Relaxed structures: PbSnSSe

In PbSnSSe, one S atom in 9 (site 1 of 2) was replaced by P, As or Br. All runs used one cell of 36 atoms, in which the atoms and the lattice relaxed.

PbSnSSe (Cm), relaxed in r2SCAN:
{"group": "Cm", "cell": {"a": 7.305, "b": 12.701, "c": 7.654, "beta": 109.87}, "sites": [["Pb", "2a", 0.3308, 0.5, 0.5026], ["Pb", "4b", 0.3392, 0.3339, 0.0273], ["S", "2a", 0.0914, 0, 0.2315], ["S", "4b", 0.0755, 0.342, 0.2273], ["Se", "2a", 0.074, 0.5, 0.7267], ["Se", "4b", 0.0842, 0.1731, 0.7288], ["Sn", "2a", 0.3383, 0, 0.0381], ["Sn", "4b", 0.3338, 0.1669, 0.5172]]}

PbSnSSe (Cm), relaxed in r2SCAN+rVV10:
{"group": "Cm", "cell": {"a": 7.305, "b": 12.625, "c": 7.48, "beta": 110.37}, "sites": [["Pb", "2a", 0.1735, 0, 0.5006], ["Pb", "4b", 0.166, 0.1655, 0.9784], ["S", "2a", 0.3983, 0.5, 0.7579], ["S", "4b", 0.4209, 0.1605, 0.7669], ["Se", "2a", 0.4246, 0, 0.27], ["Se", "4b", 0.4093, 0.3289, 0.2643], ["Sn", "2a", 0.166, 0.5, 0.9689], ["Sn", "4b", 0.1726, 0.3325, 0.4917]]}

PbSnSSe (Cm), relaxed in HSE06:
{"group": "Cm", "cell": {"a": 7.315, "b": 12.694, "c": 7.499, "beta": 108.77}, "sites": [["Pb", "2a", 0.3358, 0.5, 0.4995], ["Pb", "4b", 0.3442, 0.3334, 0.0232], ["S", "2a", 0.084, 0, 0.2325], ["S", "4b", 0.0707, 0.3411, 0.233], ["Se", "2a", 0.0707, 0.5, 0.7306], ["Se", "4b", 0.0777, 0.1726, 0.7315], ["Sn", "2a", 0.3439, 0, 0.0362], ["Sn", "4b", 0.3402, 0.1666, 0.5129]]}

P substituting for S (site 1 of 2) in PbSnSSe (Cm), 1 in 9, relaxed in r2SCAN (doubtful: the cells may differ in a second way, such as a distortion that only some of them made, so their differences needn't come from the stated change):
36
Lattice="1.2484 -6.3218 6.9259 1.2484 6.3218 6.9259 -9.8915 0 6.9085" pbc="T T T"
Pb 0.139 0 3.557
S -2.663 0 5.128
Pb -1.132 -2.096 6.89
Pb -1.132 2.096 6.89
Sn -4.843 0 6.962
Se -0.103 -4.288 8.613
Se -3.794 -2.041 8.642
Se -7.421 0 8.644
Se -3.794 2.041 8.642
Se -0.103 4.288 8.613
Se -0.006 0 8.68
Sn -2.386 -4.208 10.516
Sn 1.325 -2.078 10.482
Sn -6.029 -2.039 10.535
Pb -2.404 0 10.479
Sn -6.029 2.039 10.535
Sn 1.325 2.078 10.482
Sn -2.386 4.208 10.516
S -4.982 -4.139 12.039
S -8.716 -2.213 12.026
S -8.716 2.213 12.026
S -4.982 4.139 12.039
S -1.29 -2.227 12.061
P -5.076 0 12.078
S -1.29 2.227 12.061
Pb -7.319 -4.206 13.8
Pb -3.649 -2.042 13.771
Sn -7.252 0 13.781
Pb -3.649 2.042 13.771
Pb -7.319 4.206 13.8
Sn 0.095 0 13.862
Se -6.303 -2.03 15.507
Se -6.303 2.03 15.507
Se -2.47 0 15.581
Pb -4.807 0 17.382
S -7.598 0 18.947

P substituting for S (site 1 of 2) in PbSnSSe (Cm), 1 in 9, relaxed in PBEsol:
36
Lattice="1.1805 -6.237 6.8404 1.1805 6.237 6.8404 -9.6993 0 6.8856" pbc="T T T"
Pb 0.008 0 3.497
S -2.563 0 5.08
Pb -1.226 -2.043 6.8
Sn -4.837 0 6.805
Pb -1.226 2.043 6.8
Se -0.085 -4.181 8.549
Se -0.085 4.181 8.549
Se -3.7 -2.073 8.579
Se -7.216 0 8.628
Se 0.038 0 8.614
Se -3.7 2.073 8.579
Sn -2.467 -4.131 10.349
Sn 1.153 -2.087 10.326
Sn 1.153 2.087 10.326
Sn -2.467 4.131 10.349
Sn -6.044 -2.024 10.427
Pb -2.498 0 10.355
Sn -6.044 2.024 10.427
S -4.832 -4.175 11.998
S -8.474 -2.112 11.979
S -1.194 -2.095 11.992
P -5.005 0 11.958
S -8.474 2.112 11.979
S -1.194 2.095 11.992
S -4.832 4.175 11.998
Pb -3.714 -2.009 13.613
Sn -7.234 0 13.638
Sn -0.051 0 13.597
Pb -3.714 2.009 13.613
Pb -7.303 -4.169 13.663
Pb -7.303 4.169 13.663
Se -6.169 -2.053 15.398
Se -6.169 2.053 15.398
Se -2.405 0 15.483
Pb -4.902 0 17.187
S -7.449 0 18.812

P substituting for S (site 1 of 2) in PbSnSSe (Cm), 1 in 9, relaxed in r2SCAN+rVV10 (doubtful: the cells may differ in a second way, such as a distortion that only some of them made, so their differences needn't come from the stated change):
36
Lattice="1.1964 -6.2835 6.8984 1.1964 6.2835 6.8984 -9.746 0 6.9291" pbc="T T T"
Pb 0.026 0 3.544
S -2.582 0 5.095
Pb -1.207 -2.063 6.882
Sn -4.846 0 6.922
Pb -1.207 2.063 6.882
Se -0.076 -4.239 8.576
Se -3.711 -2.06 8.618
Se -3.711 2.06 8.618
Se -0.076 4.239 8.576
Se -7.261 0 8.673
Se 0.025 0 8.671
Sn 1.183 -2.085 10.445
Sn 1.183 2.085 10.445
Sn -2.465 -4.169 10.48
Sn -6.052 -2.026 10.532
Pb -2.478 0 10.457
Sn -6.052 2.026 10.532
Sn -2.465 4.169 10.48
S -4.846 -4.171 12.046
S -8.525 -2.165 12.028
S -1.211 -2.159 12.043
P -5.027 0 12.043
S -8.525 2.165 12.028
S -1.211 2.159 12.043
S -4.846 4.171 12.046
Pb -7.316 -4.19 13.792
Pb -3.699 -2.025 13.751
Sn -7.237 0 13.766
Sn -0.026 0 13.778
Pb -3.699 2.025 13.751
Pb -7.316 4.19 13.792
Se -6.198 -2.035 15.475
Se -6.198 2.035 15.475
Se -2.42 0 15.579
Pb -4.885 0 17.346
S -7.49 0 18.917

P substituting for S (site 1 of 2) in PbSnSSe (Cm), 1 in 9, relaxed in HSE06 (doubtful: the cells may differ in a second way, such as a distortion that only some of them made, so their differences needn't come from the stated change):
36
Lattice="1.2862 -6.3237 6.9301 1.2862 6.3237 6.9301 -9.819 0 6.8456" pbc="T T T"
Pb 0.142 0 3.577
S -2.594 0 5.113
Pb -1.097 -2.101 6.897
Pb -1.097 2.101 6.897
Sn -4.805 0 6.96
Se -0.023 -4.28 8.599
Se -3.728 -2.031 8.613
Se -7.355 0 8.57
Se 0.073 0 8.647
Se -3.728 2.031 8.613
Se -0.023 4.28 8.599
Sn -2.326 -4.219 10.52
Sn -5.969 -2.056 10.49
Sn 1.358 -2.089 10.524
Pb -2.336 0 10.46
Sn -5.969 2.056 10.49
Sn 1.358 2.089 10.524
Sn -2.326 4.219 10.52
S -4.885 -4.115 11.963
S -8.607 -2.178 11.985
S -1.185 -2.221 12.007
P -4.994 0 12.029
S -8.607 2.178 11.985
S -1.185 2.221 12.007
S -4.885 4.115 11.963
Pb -7.235 -4.209 13.759
Pb -3.571 -2.058 13.753
Sn -7.119 0 13.751
Pb -3.571 2.058 13.753
Pb -7.235 4.209 13.759
Sn 0.167 0 13.892
Se -6.164 -2.031 15.444
Se -6.164 2.031 15.444
Se -2.374 0 15.516
Pb -4.701 0 17.35
S -7.444 0 18.876

As substituting for S (site 1 of 2) in PbSnSSe (Cm), 1 in 9, relaxed in r2SCAN (doubtful: the cells may differ in a second way, such as a distortion that only some of them made, so their differences needn't come from the stated change):
36
Lattice="1.179 -6.323 7.054 1.179 6.323 7.054 -9.82 0 7.1232" pbc="T T T"
Pb 0.013 0 3.561
S -2.601 0 5.381
Pb -1.246 -2.097 6.926
Sn -4.894 0 6.852
Pb -1.246 2.097 6.926
Se -0.108 -4.159 8.942
Se -0.108 4.159 8.942
Se -3.766 -2.146 8.997
Se -7.357 0 9.007
Se 0 0 8.951
Se -3.766 2.146 8.997
Sn -2.485 -4.207 10.537
Sn 1.194 -2.114 10.508
Sn 1.194 2.114 10.508
Sn -2.485 4.207 10.537
Sn -6.11 -2.039 10.61
Pb -2.498 0 10.638
Sn -6.11 2.039 10.61
As -5.086 0 12.371
S -4.941 -4.307 12.511
S -8.645 -2.05 12.532
S -1.252 -2.029 12.504
S -1.252 2.029 12.504
S -8.645 2.05 12.532
S -4.941 4.307 12.511
Sn -0.032 0 13.885
Pb -7.401 -4.211 14.017
Pb -3.735 -2.092 13.977
Sn -7.38 0 14.022
Pb -3.735 2.092 13.977
Pb -7.401 4.211 14.017
Se -6.314 -2.087 15.952
Se -6.314 2.087 15.952
Se -2.502 0 16.054
Pb -4.99 0 17.664
S -7.569 0 19.528

As substituting for S (site 1 of 2) in PbSnSSe (Cm), 1 in 9, relaxed in PBEsol:
36
Lattice="1.2 -6.2162 6.8552 1.2 6.2162 6.8552 -9.7263 0 6.8775" pbc="T T T"
Pb 0.014 0 3.498
S -2.561 0 5.075
Pb -1.216 -2.039 6.805
Sn -4.856 0 6.811
Pb -1.216 2.039 6.805
Se -0.066 -4.158 8.564
Se -3.685 -2.046 8.586
Se -7.229 0 8.61
Se 0.07 0 8.623
Se -3.685 2.046 8.586
Se -0.066 4.158 8.564
Sn -2.454 -4.126 10.37
Sn -6.067 -2.073 10.399
Sn 1.184 -2.091 10.355
Pb -2.452 0 10.365
Sn -6.067 2.073 10.399
Sn 1.184 2.091 10.355
Sn -2.454 4.126 10.37
S -4.831 -4.154 11.994
S -8.489 -2.09 11.986
S -1.17 -2.085 12.019
As -4.983 0 11.968
S -8.489 2.09 11.986
S -1.17 2.085 12.019
S -4.831 4.154 11.994
Sn -0.032 0 13.634
Pb -7.314 -4.168 13.668
Pb -3.678 -2.038 13.659
Sn -7.271 0 13.669
Pb -3.678 2.038 13.659
Pb -7.314 4.168 13.668
Se -6.179 -2.045 15.414
Se -6.179 2.045 15.414
Se -2.37 0 15.505
Pb -4.893 0 17.215
S -7.438 0 18.825

As substituting for S (site 1 of 2) in PbSnSSe (Cm), 1 in 9, relaxed in r2SCAN+rVV10 (doubtful: the cells may differ in a second way, such as a distortion that only some of them made, so their differences needn't come from the stated change):
36
Lattice="1.1888 -6.2878 6.9175 1.1888 6.2878 6.9175 -9.7798 0 6.9649" pbc="T T T"
Pb 0.029 0 3.51
S -2.609 0 5.197
Pb -1.217 -2.07 6.839
Sn -4.861 0 6.786
Pb -1.217 2.07 6.839
Se -0.1 -4.181 8.705
Se -3.736 -2.11 8.747
Se 0.01 0 8.732
Se -3.736 2.11 8.747
Se -0.1 4.181 8.705
Se -7.308 0 8.774
Sn -2.458 -4.177 10.394
Sn 1.189 -2.117 10.394
Pb -2.466 0 10.445
Sn 1.189 2.117 10.394
Sn -2.458 4.177 10.394
Sn -6.08 -2.044 10.458
Sn -6.08 2.044 10.458
As -5.049 0 12.11
S -4.896 -4.258 12.2
S -8.596 -2.123 12.166
S -1.215 -2.057 12.197
S -8.596 2.123 12.166
S -1.215 2.057 12.197
S -4.896 4.258 12.2
Sn -0.021 0 13.679
Pb -7.351 -4.197 13.772
Pb -3.701 -2.076 13.754
Sn -7.327 0 13.797
Pb -3.701 2.076 13.754
Pb -7.351 4.197 13.772
Se -6.267 -2.053 15.577
Se -6.267 2.053 15.577
Se -2.452 0 15.702
Pb -4.932 0 17.35
S -7.535 0 19.066

As substituting for S (site 1 of 2) in PbSnSSe (Cm), 1 in 9, relaxed in HSE06 (doubtful: the cells may differ in a second way, such as a distortion that only some of them made, so their differences needn't come from the stated change):
36
Lattice="1.2345 -6.3338 7.0161 1.2345 6.3338 7.0161 -9.7467 0 6.9954" pbc="T T T"
Pb 0.012 0 3.547
S -2.513 0 5.344
Sn -4.85 0 6.774
Pb -1.217 -2.118 6.88
Pb -1.217 2.118 6.88
Se 0.007 -4.153 8.877
Se -3.668 -2.15 8.899
Se -7.258 0 8.88
Se 0.121 0 8.862
Se -3.668 2.15 8.899
Se 0.007 4.153 8.877
Sn -2.437 -4.226 10.466
Sn 1.246 -2.12 10.473
Sn -6.046 -2.043 10.493
Pb -2.434 0 10.548
Sn -6.046 2.043 10.493
Sn 1.246 2.12 10.473
Sn -2.437 4.226 10.466
As -4.969 0 12.245
S -4.803 -4.297 12.355
S -8.497 -2.022 12.398
S -1.113 -2.026 12.366
S -8.497 2.022 12.398
S -1.113 2.026 12.366
S -4.803 4.297 12.355
Sn 0.059 0 13.797
Pb -7.312 -4.213 13.875
Pb -3.651 -2.117 13.874
Sn -7.258 0 13.887
Pb -3.651 2.117 13.874
Pb -7.312 4.213 13.875
Se -6.144 -2.06 15.756
Se -6.144 2.06 15.756
Se -2.352 0 15.901
Pb -4.863 0 17.514
S -7.362 0 19.333

Br substituting for S (site 1 of 2) in PbSnSSe (Cm), 1 in 9, relaxed in r2SCAN:
36
Lattice="1.2814 -6.3798 7.0558 1.2814 6.3798 7.0558 -9.9839 0 7.0085" pbc="T T T"
Pb -0.083 0 3.488
S -2.511 0 5.333
Sn -4.982 0 6.803
Pb -1.301 -2.133 6.894
Pb -1.301 2.133 6.894
Se -7.417 0 8.835
Se 0.102 -4.148 8.875
Se 0.133 0 8.876
Se 0.102 4.148 8.875
Se -3.741 -2.196 9.003
Se -3.741 2.196 9.003
Sn -6.326 -2.164 10.366
Sn -6.326 2.164 10.366
Sn -2.58 -4.327 10.596
Sn 1.197 -2.178 10.561
Pb -2.344 0 10.564
Sn 1.197 2.178 10.561
Sn -2.58 4.327 10.596
S -0.964 -2.002 12.334
S -0.964 2.002 12.334
S -4.757 -4.39 12.397
S -8.791 -2.012 12.428
Br -4.853 0 12.422
S -8.791 2.012 12.428
S -4.757 4.39 12.397
Pb -7.578 -4.232 13.933
Sn -7.773 0 13.893
Sn 0.118 0 13.851
Pb -7.578 4.232 13.933
Pb -3.65 -2.323 14.102
Pb -3.65 2.323 14.102
Se -6.065 -2.192 15.854
Se -6.065 2.192 15.854
Se -2.379 0 16.021
Pb -4.986 0 17.616
S -7.458 0 19.503

Br substituting for S (site 1 of 2) in PbSnSSe (Cm), 1 in 9, relaxed in PBEsol:
36
Lattice="1.1974 -6.3042 6.8743 1.1974 6.3042 6.8743 -9.8055 0 6.9146" pbc="T T T"
Pb -0.039 0 3.471
S -2.57 0 5.129
Pb -1.272 -2.101 6.801
Sn -4.937 0 6.793
Pb -1.272 2.101 6.801
Se -0.066 -4.187 8.609
Se 0.071 0 8.629
Se -0.066 4.187 8.609
Se -3.721 -2.07 8.666
Se -7.303 0 8.672
Se -3.721 2.07 8.666
Sn -6.261 -2.261 10.289
Sn -6.261 2.261 10.289
Sn -2.49 -4.225 10.407
Sn 1.177 -2.137 10.41
Pb -2.312 0 10.362
Sn 1.177 2.137 10.41
Sn -2.49 4.225 10.407
S -1.188 -2.096 12.045
Br -4.951 0 12.033
S -1.188 2.096 12.045
S -4.883 -4.235 12.051
S -8.574 -2.091 12.063
S -8.574 2.091 12.063
S -4.883 4.235 12.051
Pb -7.403 -4.244 13.7
Sn -7.564 0 13.716
Sn -0.017 0 13.707
Pb -7.403 4.244 13.7
Pb -3.625 -2.221 13.796
Pb -3.625 2.221 13.796
Se -6.207 -2.09 15.482
Se -2.425 0 15.534
Se -6.207 2.09 15.482
Pb -4.937 0 17.291
S -7.496 0 18.914

Br substituting for S (site 1 of 2) in PbSnSSe (Cm), 1 in 9, relaxed in r2SCAN+rVV10:
36
Lattice="1.236 -6.3469 6.9672 1.236 6.3469 6.9672 -9.8657 0 6.9634" pbc="T T T"
Pb -0.072 0 3.466
S -2.545 0 5.251
Pb -1.288 -2.118 6.842
Sn -4.95 0 6.766
Pb -1.288 2.118 6.842
Se 0.011 -4.147 8.772
Se -3.711 -2.16 8.85
Se -7.356 0 8.776
Se 0.119 0 8.767
Se -3.711 2.16 8.85
Se 0.011 4.147 8.772
Sn -6.284 -2.195 10.318
Sn -6.284 2.195 10.318
Pb -2.327 0 10.45
Sn -2.51 -4.282 10.467
Sn 1.194 -2.166 10.466
Sn 1.194 2.166 10.466
Sn -2.51 4.282 10.467
S -1.08 -2.018 12.24
Br -4.88 0 12.241
S -1.08 2.018 12.24
S -4.818 -4.34 12.261
S -8.647 -2.032 12.263
S -8.647 2.032 12.263
S -4.818 4.34 12.261
Pb -7.457 -4.24 13.791
Sn -7.639 0 13.79
Sn 0.046 0 13.755
Pb -7.457 4.24 13.791
Pb -3.621 -2.285 13.931
Pb -3.621 2.285 13.931
Se -6.131 -2.159 15.695
Se -6.131 2.159 15.695
Se -2.384 0 15.792
Pb -4.954 0 17.444
S -7.45 0 19.218

Br substituting for S (site 1 of 2) in PbSnSSe (Cm), 1 in 9, relaxed in HSE06:
36
Lattice="1.2829 -6.3752 7.0386 1.2829 6.3752 7.0386 -9.9242 0 6.9785" pbc="T T T"
Pb -0.067 0 3.489
S -2.507 0 5.318
Sn -4.938 0 6.784
Pb -1.273 -2.128 6.893
Pb -1.273 2.128 6.893
Se 0.111 -4.165 8.841
Se -7.373 0 8.817
Se 0.111 4.165 8.841
Se 0.141 0 8.85
Se -3.715 -2.181 8.955
Se -3.715 2.181 8.955
Sn -6.278 -2.182 10.34
Sn -6.278 2.182 10.34
Pb -2.302 0 10.541
Sn -2.547 -4.317 10.575
Sn 1.209 -2.184 10.567
Sn 1.209 2.184 10.567
Sn -2.547 4.317 10.575
S -4.722 -4.371 12.337
S -0.953 -2.023 12.285
Br -4.846 0 12.349
S -0.953 2.023 12.285
S -4.722 4.371 12.337
S -8.722 -2.029 12.376
S -8.722 2.029 12.376
Sn 0.143 0 13.832
Pb -7.518 -4.241 13.907
Sn -7.707 0 13.858
Pb -7.518 4.241 13.907
Pb -3.618 -2.311 14.065
Pb -3.618 2.311 14.065
Se -6.029 -2.175 15.784
Se -6.029 2.175 15.784
Se -2.366 0 15.967
Pb -4.914 0 17.56
S -7.433 0 19.426
